Relaxed structures: Sr3HfSn2O9

In Sr3HfSn2O9, every Sr atom was replaced by Mg, Ba or Pb. Each began in the structure of Sr3HfSn2O9, and the atoms and the lattice relaxed within its symmetry.

Sr3HfSn2O9 (P4/mmm), unstable to distortion according to a learned potential, relaxed in PBEsol (VASP):
{"group": "P4/mmm", "cell": {"a": 4.082, "c": 12.183}, "sites": [["Hf", "1d", 0.5, 0.5, 0.5], ["O", "1c", 0.5, 0.5, 0], ["O", "2e", 0, 0.5, 0.5], ["O", "2h", 0.5, 0.5, 0.3326], ["O", "4i", 0, 0.5, 0.1669], ["Sn", "2h", 0.5, 0.5, 0.1665], ["Sr", "1a", 0, 0, 0], ["Sr", "2g", 0, 0, 0.3316]]}

Ba3HfSn2O9 (P4/mmm), relaxed in PBEsol (VASP):
{"group": "P4/mmm", "cell": {"a": 4.139, "c": 12.354}, "sites": [["Ba", "1a", 0, 0, 0], ["Ba", "2g", 0, 0, 0.3321], ["Hf", "1d", 0.5, 0.5, 0.5], ["O", "1c", 0.5, 0.5, 0], ["O", "2e", 0, 0.5, 0.5], ["O", "2h", 0.5, 0.5, 0.333], ["O", "4i", 0, 0.5, 0.167], ["Sn", "2h", 0.5, 0.5, 0.1666]]}

Pb3HfSn2O9 (P4/mmm), unstable to distortion according to a learned potential, relaxed in PBEsol (VASP):
{"group": "P4/mmm", "cell": {"a": 4.095, "c": 12.207}, "sites": [["Hf", "1d", 0.5, 0.5, 0.5], ["O", "1c", 0.5, 0.5, 0], ["O", "2e", 0, 0.5, 0.5], ["O", "2h", 0.5, 0.5, 0.3323], ["O", "4i", 0, 0.5, 0.167], ["Pb", "1a", 0, 0, 0], ["Pb", "2g", 0, 0, 0.3317], ["Sn", "2h", 0.5, 0.5, 0.1665]]}

Ba3HfSn2O9 (P4/mmm), held on the lattice of Sr3HfSn2O9, relaxed in PBEsol (VASP):
{"group": "P4/mmm", "cell": {"a": 4.082, "c": 12.183}, "sites": [["Ba", "1a", 0, 0, 0], ["Ba", "2g", 0, 0, 0.3321], ["Hf", "1d", 0.5, 0.5, 0.5], ["O", "1c", 0.5, 0.5, 0], ["O", "2e", 0, 0.5, 0.5], ["O", "2h", 0.5, 0.5, 0.3328], ["O", "4i", 0, 0.5, 0.1668], ["Sn", "2h", 0.5, 0.5, 0.1664]]}
